Relaxed structures: Al7PAs6

In Al7PAs6, one As atom in 18 (site 6 of 6) was replaced by Si or Ge. All runs used one cell of 42 atoms, in which the atoms and the lattice relaxed.

Al7PAs6 (Cm), relaxed in r2SCAN+SOC (our DFT code):
{"group": "Cm", "cell": {"a": 13.245, "b": 3.996, "c": 11.976, "beta": 95.73}, "sites": [["Al", "2a", 0.001, 0, 0.9943], ["Al", "2a", 0.0718, 0.5, 0.2835], ["Al", "2a", 0.1428, 0, 0.5718], ["Al", "2a", 0.2094, 0.5, 0.8579], ["Al", "2a", 0.2871, 0, 0.1422], ["Al", "2a", 0.3578, 0.5, 0.4303], ["Al", "2a", 0.43, 0, 0.7198], ["As", "2a", 0.1072, 0, 0.175], ["As", "2a", 0.1782, 0.5, 0.4635], ["As", "2a", 0.2491, 0, 0.7517], ["As", "2a", 0.3222, 0.5, 0.0338], ["As", "2a", 0.3936, 0, 0.3222], ["As", "2a", 0.4644, 0.5, 0.6106], ["P", "2a", 0.0353, 0.5, 0.8932]]}

Al7PAs6 (Cm), relaxed in LDA (CP2K):
{"group": "Cm", "cell": {"a": 13.134, "b": 3.964, "c": 11.873, "beta": 95.72}, "sites": [["Al", "2a", 0.001, 0, 0.9941], ["Al", "2a", 0.0719, 0.5, 0.2833], ["Al", "2a", 0.1429, 0, 0.5718], ["Al", "2a", 0.2092, 0.5, 0.8579], ["Al", "2a", 0.2873, 0, 0.1423], ["Al", "2a", 0.3579, 0.5, 0.4305], ["Al", "2a", 0.4301, 0, 0.72], ["As", "2a", 0.1072, 0, 0.1748], ["As", "2a", 0.1782, 0.5, 0.4634], ["As", "2a", 0.249, 0, 0.7518], ["As", "2a", 0.3222, 0.5, 0.0337], ["As", "2a", 0.3936, 0, 0.3223], ["As", "2a", 0.4644, 0.5, 0.6108], ["P", "2a", 0.0352, 0.5, 0.8933]]}

Si substituting for As (site 6 of 6) in Al7PAs6 (Cm), 1 in 18, relaxed in r2SCAN (our DFT code):
42
Lattice="6.6311 -5.9788 -0.005 6.6311 5.9788 -0.005 -1.2146 0 11.9579" pbc="T T T"
As 4.25 -1.995 0.398
As 10.863 0 0.386
As 4.25 1.995 0.398
Al 10.27 -1.993 1.69
Al 3.607 0 1.7
Al 10.27 1.993 1.69
As 7.843 -2.002 2.085
Si 1.217 0 2.067
As 7.843 2.002 2.085
Al 7.234 -4.027 3.392
Al 7.242 0 3.393
Al 7.234 4.027 3.392
As 4.838 0 3.842
As 4.817 -3.978 3.853
As 4.817 3.978 3.853
Al 4.211 -1.983 5.141
Al 10.854 0 5.134
Al 4.211 1.983 5.141
As 8.434 0 5.54
As 1.792 -1.996 5.554
As 1.792 1.996 5.554
Al 7.829 -1.99 6.844
Al 1.198 0 6.848
Al 7.829 1.99 6.844
As 5.413 -1.988 7.288
As 12.045 0 7.286
As 5.413 1.988 7.288
Al 4.83 -3.982 8.597
Al 4.827 0 8.606
Al 4.83 3.982 8.597
As 9.025 -1.991 8.984
As 2.392 0 8.992
As 9.025 1.991 8.984
Al 1.738 -1.994 10.267
Al 8.361 0 10.258
Al 1.738 1.994 10.267
P 6.017 -3.985 10.655
P 6.012 0 10.673
P 6.017 3.985 10.655
Al 5.446 -2.004 11.877
Al -1.175 0 11.905
Al 5.446 2.004 11.877

Si substituting for As (site 6 of 6) in Al7PAs6 (Cm), 1 in 18, relaxed in PBEsol (our DFT code):
42
Lattice="6.6249 -5.978 -0.0019 6.6249 5.978 -0.0019 -1.2079 0 11.9335" pbc="T T T"
As 4.248 -1.993 0.401
As 10.855 0 0.388
As 4.248 1.993 0.401
Al 10.262 -1.993 1.692
Al 3.601 0 1.701
Al 10.262 1.993 1.692
As 7.836 -2.001 2.084
Si 1.216 0 2.063
As 7.836 2.001 2.084
Al 7.231 -4.028 3.377
Al 7.24 0 3.385
Al 7.231 4.028 3.377
As 4.817 -3.975 3.848
As 4.837 0 3.837
As 4.817 3.975 3.848
Al 4.207 -1.982 5.133
Al 10.849 0 5.127
Al 4.207 1.982 5.133
As 1.789 -1.997 5.539
As 8.43 0 5.532
As 1.789 1.997 5.539
Al 7.825 -1.99 6.834
Al 1.2 0 6.834
Al 7.825 1.99 6.834
As 5.411 -1.988 7.278
As 12.037 0 7.28
As 5.411 1.988 7.278
Al 4.831 -3.981 8.586
Al 4.826 0 8.594
Al 4.831 3.981 8.586
As 9.021 -1.991 8.974
As 2.393 0 8.977
As 9.021 1.991 8.974
Al 8.352 0 10.243
Al 1.737 -1.993 10.25
Al 1.737 1.993 10.25
P 6.015 -3.986 10.639
P 6.015 3.986 10.639
P 6.009 0 10.657
Al 5.449 -2.004 11.854
Al -1.167 0 11.88
Al 5.449 2.004 11.854

Si substituting for As (site 6 of 6) in Al7PAs6 (Cm), 1 in 18, relaxed in r2SCAN+SOC (our DFT code):
42
Lattice="6.6359 -5.9639 -0.0077 6.6359 5.9639 -0.0077 -1.2204 0 11.9768" pbc="T T T"
As 4.255 -1.991 0.392
As 10.868 0 0.379
As 4.255 1.991 0.392
Al 10.279 -1.989 1.689
Al 3.613 0 1.702
Al 10.279 1.989 1.689
As 7.85 -2.004 2.081
Si 1.225 0 2.054
As 7.85 2.004 2.081
Al 7.231 -4.024 3.409
Al 7.245 0 3.402
Al 7.231 4.024 3.409
As 4.843 0 3.843
As 4.817 -3.968 3.857
As 4.817 3.968 3.857
Al 4.212 -1.976 5.149
Al 10.857 0 5.142
Al 4.212 1.976 5.149
As 8.439 0 5.546
As 1.793 -1.99 5.564
As 1.793 1.99 5.564
Al 7.83 -1.985 6.854
Al 1.194 0 6.864
Al 7.83 1.985 6.854
As 5.415 -1.983 7.295
As 12.051 0 7.292
As 5.415 1.983 7.295
Al 4.829 -3.972 8.609
Al 4.826 0 8.618
Al 4.829 3.972 8.609
As 9.028 -1.986 8.994
As 2.392 0 9.005
As 9.028 1.986 8.994
Al 1.733 -1.989 10.282
Al 8.361 0 10.272
Al 1.733 1.989 10.282
P 6.018 -3.976 10.664
P 6.013 0 10.685
P 6.018 3.976 10.664
Al 5.444 -2.001 11.89
Al -1.185 0 11.919
Al 5.444 2.001 11.89

Si substituting for As (site 6 of 6) in Al7PAs6 (Cm), 1 in 18, relaxed in HSE06 (our DFT code):
42
Lattice="6.6449 -5.9541 -0.0078 6.6449 5.9541 -0.0078 -1.2222 0 12.0007" pbc="T T T"
As 4.26 -1.987 0.389
As 10.879 0 0.378
As 4.26 1.987 0.389
Al 10.295 -1.988 1.692
Al 3.625 0 1.704
Al 10.295 1.988 1.692
Si 1.231 0 2.042
As 7.862 -2.01 2.08
As 7.862 2.01 2.08
Al 7.238 -4.021 3.429
Al 7.257 0 3.41
Al 7.238 4.021 3.429
As 4.853 0 3.845
As 4.825 -3.963 3.863
As 4.825 3.963 3.863
Al 4.222 -1.971 5.164
Al 10.87 0 5.158
Al 4.222 1.971 5.164
As 1.802 -1.984 5.574
As 8.451 0 5.555
As 1.802 1.984 5.574
Al 7.839 -1.982 6.871
Al 1.197 0 6.886
Al 7.839 1.982 6.871
As 5.423 -1.979 7.311
As 12.069 0 7.307
As 5.423 1.979 7.311
Al 4.833 -3.965 8.628
Al 4.833 0 8.64
Al 4.833 3.965 8.628
As 9.039 -1.983 9.011
As 2.396 0 9.025
As 9.039 1.983 9.011
Al 1.731 -1.986 10.302
Al 8.369 0 10.291
Al 1.731 1.986 10.302
P 6.023 -3.97 10.683
P 6.021 0 10.707
P 6.023 3.97 10.683
Al 5.45 -1.998 11.91
Al -1.192 0 11.937
Al 5.45 1.998 11.91

Si substituting for As (site 6 of 6) in Al7PAs6 (Cm), 1 in 18, relaxed in LDA (CP2K):
42
Lattice="6.5747 -5.9321 -0.0029 6.5747 5.9321 -0.0029 -1.2006 0 11.8454" pbc="T T T"
As 4.213 -1.977 0.398
As 10.772 0 0.386
As 4.213 1.977 0.398
Al 10.184 -1.978 1.678
Al 3.57 0 1.688
Al 10.184 1.978 1.678
Si 1.206 0 2.05
As 7.777 -1.986 2.069
As 7.777 1.986 2.069
Al 7.176 -3.998 3.351
Al 7.183 0 3.359
Al 7.176 3.998 3.351
As 4.781 -3.946 3.819
As 4.798 0 3.807
As 4.781 3.946 3.819
Al 4.176 -1.968 5.093
Al 10.766 0 5.088
Al 4.176 1.968 5.093
As 1.776 -1.981 5.497
As 8.365 0 5.489
As 1.776 1.981 5.497
Al 7.765 -1.975 6.78
Al 1.19 0 6.782
Al 7.765 1.975 6.78
As 5.369 -1.973 7.223
As 11.945 0 7.224
As 5.369 1.973 7.223
Al 4.792 -3.951 8.521
Al 4.788 0 8.528
Al 4.792 3.951 8.521
As 8.95 -1.976 8.904
As 2.373 0 8.909
As 8.95 1.976 8.904
Al 1.724 -1.978 10.173
Al 8.29 0 10.166
Al 1.724 1.978 10.173
P 5.968 -3.956 10.56
P 5.963 0 10.576
P 5.968 3.956 10.56
Al 5.404 -1.988 11.768
Al -1.159 0 11.798
Al 5.404 1.988 11.768

Ge substituting for As (site 6 of 6) in Al7PAs6 (Cm), 1 in 18, relaxed in r2SCAN (our DFT code) (doubtful: the k-mesh, or the interpolation on it, may be too coarse):
42
Lattice="6.6495 -5.9402 -0.0111 6.6495 5.9402 -0.0111 -1.2291 0 12.0153" pbc="T T T"
As 4.27 -1.987 0.382
As 10.88 0 0.371
As 4.27 1.987 0.382
Al 10.301 -1.985 1.69
Al 3.65 0 1.702
Al 10.301 1.985 1.69
Ge 1.243 0 2.026
As 7.869 -2.012 2.078
As 7.869 2.012 2.078
Al 7.261 0 3.42
Al 7.229 -4.01 3.452
Al 7.229 4.01 3.452
As 4.861 0 3.849
As 4.819 -3.954 3.867
As 4.819 3.954 3.867
Al 4.22 -1.964 5.168
Al 10.871 0 5.163
Al 4.22 1.964 5.168
As 1.8 -1.979 5.586
As 8.455 0 5.56
As 1.8 1.979 5.586
Al 7.84 -1.977 6.879
Al 1.19 0 6.899
Al 7.84 1.977 6.879
As 5.422 -1.974 7.312
As 12.072 0 7.308
As 5.422 1.974 7.312
Al 4.83 -3.954 8.631
Al 4.831 0 8.646
Al 4.83 3.954 8.631
As 9.042 -1.978 9.016
As 2.396 0 9.032
As 9.042 1.978 9.016
Al 1.731 -1.98 10.313
Al 8.369 0 10.3
Al 1.731 1.98 10.313
P 6.025 -3.96 10.683
P 6.02 0 10.714
P 6.025 3.96 10.683
Al 5.448 -1.997 11.92
Al -1.214 0 11.935
Al 5.448 1.997 11.92

Ge substituting for As (site 6 of 6) in Al7PAs6 (Cm), 1 in 18, relaxed in PBEsol (our DFT code):
42
Lattice="6.6278 -5.9754 -0.0041 6.6278 5.9754 -0.0041 -1.2125 0 11.9479" pbc="T T T"
As 4.253 -1.995 0.396
As 10.856 0 0.385
As 4.253 1.995 0.396
Al 10.267 -1.993 1.691
Al 3.623 0 1.696
Al 10.267 1.993 1.691
As 7.84 -2.002 2.083
Ge 1.219 0 2.057
As 7.84 2.002 2.083
Al 7.227 -4.017 3.394
Al 7.245 0 3.388
Al 7.227 4.017 3.394
As 4.841 0 3.84
As 4.813 -3.973 3.854
As 4.813 3.973 3.854
Al 4.205 -1.979 5.138
Al 10.851 0 5.133
Al 4.205 1.979 5.138
As 8.432 0 5.537
As 1.788 -1.996 5.552
As 1.788 1.996 5.552
Al 7.826 -1.987 6.843
Al 1.195 0 6.845
Al 7.826 1.987 6.843
As 5.41 -1.985 7.283
As 12.038 0 7.285
As 5.41 1.985 7.283
Al 4.828 -3.978 8.591
Al 4.825 0 8.603
Al 4.828 3.978 8.591
As 9.021 -1.989 8.982
As 2.392 0 8.986
As 9.021 1.989 8.982
Al 1.736 -1.991 10.26
Al 8.351 0 10.253
Al 1.736 1.991 10.26
P 6.015 -3.983 10.643
P 6.015 3.983 10.643
P 6.007 0 10.667
Al 5.449 -2.005 11.864
Al -1.181 0 11.875
Al 5.449 2.005 11.864

Ge substituting for As (site 6 of 6) in Al7PAs6 (Cm), 1 in 18, relaxed in r2SCAN+SOC (our DFT code):
42
Lattice="6.6393 -5.9632 -0.0078 6.6393 5.9632 -0.0078 -1.2212 0 11.9836" pbc="T T T"
As 4.261 -1.993 0.39
As 10.87 0 0.379
As 4.261 1.993 0.39
Al 10.285 -1.99 1.69
Al 3.634 0 1.7
Al 10.285 1.99 1.69
Ge 1.229 0 2.047
As 7.855 -2.006 2.081
As 7.855 2.006 2.081
Al 7.229 -4.015 3.424
Al 7.251 0 3.405
Al 7.229 4.015 3.424
As 4.849 0 3.846
As 4.816 -3.967 3.861
As 4.816 3.967 3.861
Al 10.861 0 5.147
Al 4.213 -1.975 5.153
Al 4.213 1.975 5.153
As 1.794 -1.99 5.572
As 8.444 0 5.55
As 1.794 1.99 5.572
Al 7.834 -1.984 6.861
Al 1.193 0 6.871
Al 7.834 1.984 6.861
As 5.417 -1.982 7.298
As 12.056 0 7.296
As 5.417 1.982 7.298
Al 4.83 -3.97 8.611
Al 4.828 0 8.623
Al 4.83 3.97 8.611
As 9.032 -1.985 9
As 2.394 0 9.01
As 9.032 1.985 9
Al 1.735 -1.988 10.287
Al 8.363 0 10.277
Al 1.735 1.988 10.287
P 6.021 -3.974 10.665
P 6.015 0 10.691
P 6.021 3.974 10.665
Al 5.448 -2.002 11.895
Al -1.196 0 11.91
Al 5.448 2.002 11.895

Ge substituting for As (site 6 of 6) in Al7PAs6 (Cm), 1 in 18, relaxed in HSE06 (our DFT code):
42
Lattice="6.6474 -5.9618 -0.0058 6.6474 5.9618 -0.0058 -1.2191 0 12.0003" pbc="T T T"
As 4.265 -1.992 0.388
As 10.878 0 0.38
As 4.265 1.992 0.388
Al 10.3 -1.991 1.694
Al 3.653 0 1.702
Al 10.3 1.991 1.694
Ge 1.235 0 2.035
As 7.866 -2.012 2.083
As 7.866 2.012 2.083
Al 7.237 -4.011 3.443
Al 7.266 0 3.412
Al 7.237 4.011 3.443
As 4.822 -3.967 3.867
As 4.861 0 3.852
As 4.822 3.967 3.867
Al 4.223 -1.973 5.165
Al 10.876 0 5.163
Al 4.223 1.973 5.165
As 1.803 -1.987 5.581
As 8.456 0 5.56
As 1.803 1.987 5.581
Al 7.844 -1.983 6.875
Al 1.196 0 6.887
Al 7.844 1.983 6.875
As 5.426 -1.981 7.312
As 12.073 0 7.313
As 5.426 1.981 7.312
Al 4.836 -3.968 8.626
Al 4.837 0 8.641
Al 4.836 3.968 8.626
As 9.045 -1.985 9.016
As 2.4 0 9.025
As 9.045 1.985 9.016
Al 1.736 -1.987 10.302
Al 8.372 0 10.293
Al 1.736 1.987 10.302
P 6.029 -3.973 10.679
P 6.025 0 10.709
P 6.029 3.973 10.679
Al 5.458 -2.002 11.911
Al -1.201 0 11.915
Al 5.458 2.002 11.911

Ge substituting for As (site 6 of 6) in Al7PAs6 (Cm), 1 in 18, relaxed in LDA (CP2K):
42
Lattice="6.5893 -5.9016 -0.008 6.5893 5.9016 -0.008 -1.2125 0 11.8909" pbc="T T T"
As 4.23 -1.971 0.385
As 10.786 0 0.373
As 4.23 1.971 0.385
Al 10.208 -1.971 1.679
Al 3.606 0 1.69
Al 10.208 1.971 1.679
Ge 1.226 0 2.015
As 7.798 -1.992 2.061
As 7.798 1.992 2.061
Al 7.173 -3.984 3.397
Al 7.199 0 3.378
Al 7.173 3.984 3.397
As 4.782 -3.926 3.831
As 4.817 0 3.813
As 4.782 3.926 3.831
Al 4.181 -1.952 5.115
Al 10.779 0 5.112
Al 4.181 1.952 5.115
As 1.782 -1.967 5.524
As 8.382 0 5.505
As 1.782 1.967 5.524
Al 7.774 -1.964 6.808
Al 1.183 0 6.821
Al 7.774 1.964 6.808
As 5.377 -1.961 7.241
As 11.966 0 7.242
As 5.377 1.961 7.241
Al 4.792 -3.928 8.548
Al 4.792 3.928 8.548
Al 4.791 0 8.56
As 8.963 -1.965 8.93
As 2.377 0 8.94
As 8.963 1.965 8.93
Al 1.717 -1.966 10.21
Al 8.294 0 10.199
Al 1.717 1.966 10.21
P 5.974 -3.936 10.582
P 5.968 0 10.608
P 5.974 3.936 10.582
Al 5.406 -1.983 11.801
Al -1.193 0 11.818
Al 5.406 1.983 11.801
